Relaxed structures: Mn3FePt2Ni6

In Mn3FePt2Ni6, every Pt atom was replaced by Co or Pd. Each began in the structure of Mn3FePt2Ni6, and the atoms and the lattice relaxed within its symmetry.

Mn3FePt2Ni6 (Pmm2), spin-polarized, relaxed in r2SCAN:
{"group": "Pmm2", "cell": {"a": 3.533, "b": 5.284, "c": 7.937}, "sites": [["Fe", "1a", 0, 0, 0.992], ["Mn", "1a", 0, 0, 0.3312], ["Mn", "1b", 0, 0.5, 0.0073], ["Mn", "1b", 0, 0.5, 0.6661], ["Ni", "2h", 0.5, 0.2421, 0.1615], ["Ni", "2h", 0.5, 0.2484, 0.8401], ["Ni", "2h", 0.5, 0.2488, 0.4995], ["Pt", "1a", 0, 0, 0.6686], ["Pt", "1b", 0, 0.5, 0.3326]]}

Mn3FePd2Ni6 (Pmm2), spin-polarized, relaxed in r2SCAN:
{"group": "Pmm2", "cell": {"a": 3.484, "b": 5.304, "c": 7.964}, "sites": [["Fe", "1a", 0, 0, 0.9929], ["Mn", "1a", 0, 0, 0.3322], ["Mn", "1b", 0, 0.5, 0.0067], ["Mn", "1b", 0, 0.5, 0.6658], ["Ni", "2h", 0.5, 0.2412, 0.1613], ["Ni", "2h", 0.5, 0.2483, 0.8402], ["Ni", "2h", 0.5, 0.2489, 0.4994], ["Pd", "1a", 0, 0, 0.6677], ["Pd", "1b", 0, 0.5, 0.3327]]}

Mn3FeCo2Ni6 (Pmm2), held on the lattice of Mn3FePt2Ni6, spin-polarized, relaxed in PBEsol:
{"group": "Pmm2", "cell": {"a": 3.572, "b": 5.121, "c": 7.751}, "sites": [["Co", "1a", 0, 0, 0.671], ["Co", "1b", 0, 0.5, 0.3335], ["Fe", "1a", 0, 0, 0.9897], ["Mn", "1a", 0, 0, 0.3374], ["Mn", "1b", 0, 0.5, 0.0089], ["Mn", "1b", 0, 0.5, 0.6592], ["Ni", "2h", 0.5, 0.246, 0.8319], ["Ni", "2h", 0.5, 0.2496, 0.4999], ["Ni", "2h", 0.5, 0.2501, 0.1683]]}

Mn3FeCo2Ni6 (Pmm2), held on the lattice of Mn3FePt2Ni6, spin-polarized, relaxed in r2SCAN:
{"group": "Pmm2", "cell": {"a": 3.533, "b": 5.284, "c": 7.937}, "sites": [["Co", "1a", 0, 0, 0.6681], ["Co", "1b", 0, 0.5, 0.334], ["Fe", "1a", 0, 0, 0.9922], ["Mn", "1a", 0, 0, 0.3361], ["Mn", "1b", 0, 0.5, 0.0064], ["Mn", "1b", 0, 0.5, 0.6623], ["Ni", "2h", 0.5, 0.241, 0.8325], ["Ni", "2h", 0.5, 0.2495, 0.5003], ["Ni", "2h", 0.5, 0.2496, 0.1677]]}
